Relaxed structures: YSc3InN5

Shear strain was applied to YSc3InN5 between [1-100] and [0001]. The strain is the decrease of the right angle between them, in hundredths of a radian. Only the atoms relaxed in the strained cells.

YSc3InN5 (R3m), +0.75% shear strain between [1-100] and [0001], relaxed in PBEsol (Quantum ESPRESSO):
{"group": "Cm", "cell": {"a": 5.636, "b": 3.254, "c": 13.241, "beta": 97.73}, "sites": [["In", "2a", 0.4982, 0.5, 0.9935], ["N", "2a", 0.0013, 0.5, 0.5044], ["N", "2a", 0.1039, 0, 0.3103], ["N", "2a", 0.1999, 0.5, 0.095], ["N", "2a", 0.2948, 0, 0.8887], ["N", "2a", 0.3986, 0.5, 0.6983], ["Sc", "2a", 0.0978, 0.5, 0.7969], ["Sc", "2a", 0.2004, 0, 0.6025], ["Sc", "2a", 0.3033, 0.5, 0.4087], ["Y", "2a", 0.4019, 0, 0.2016]]}

YSc3InN5 (R3m), +1.5% shear strain between [1-100] and [0001], relaxed in PBEsol (Quantum ESPRESSO):
{"group": "Cm", "cell": {"a": 5.636, "b": 3.254, "c": 13.228, "beta": 97.31}, "sites": [["In", "2a", 0.4985, 0.5, 0.9936], ["N", "2a", 0.0011, 0.5, 0.5044], ["N", "2a", 0.1044, 0, 0.3103], ["N", "2a", 0.2015, 0.5, 0.095], ["N", "2a", 0.2933, 0, 0.8887], ["N", "2a", 0.3977, 0.5, 0.6983], ["Sc", "2a", 0.0966, 0.5, 0.7969], ["Sc", "2a", 0.1999, 0, 0.6025], ["Sc", "2a", 0.3036, 0.5, 0.4087], ["Y", "2a", 0.4033, 0, 0.2016]]}

YSc3InN5 (R3m), +2.25% shear strain between [1-100] and [0001], relaxed in PBEsol (Quantum ESPRESSO):
{"group": "Cm", "cell": {"a": 5.636, "b": 3.254, "c": 13.214, "beta": 96.88}, "sites": [["In", "2a", 0.4989, 0.5, 0.9936], ["N", "2a", 0.0009, 0.5, 0.5043], ["N", "2a", 0.105, 0, 0.3103], ["N", "2a", 0.2032, 0.5, 0.0951], ["N", "2a", 0.2917, 0, 0.8886], ["N", "2a", 0.3967, 0.5, 0.6983], ["Sc", "2a", 0.0954, 0.5, 0.7969], ["Sc", "2a", 0.1994, 0, 0.6025], ["Sc", "2a", 0.304, 0.5, 0.4087], ["Y", "2a", 0.4048, 0, 0.2017]]}
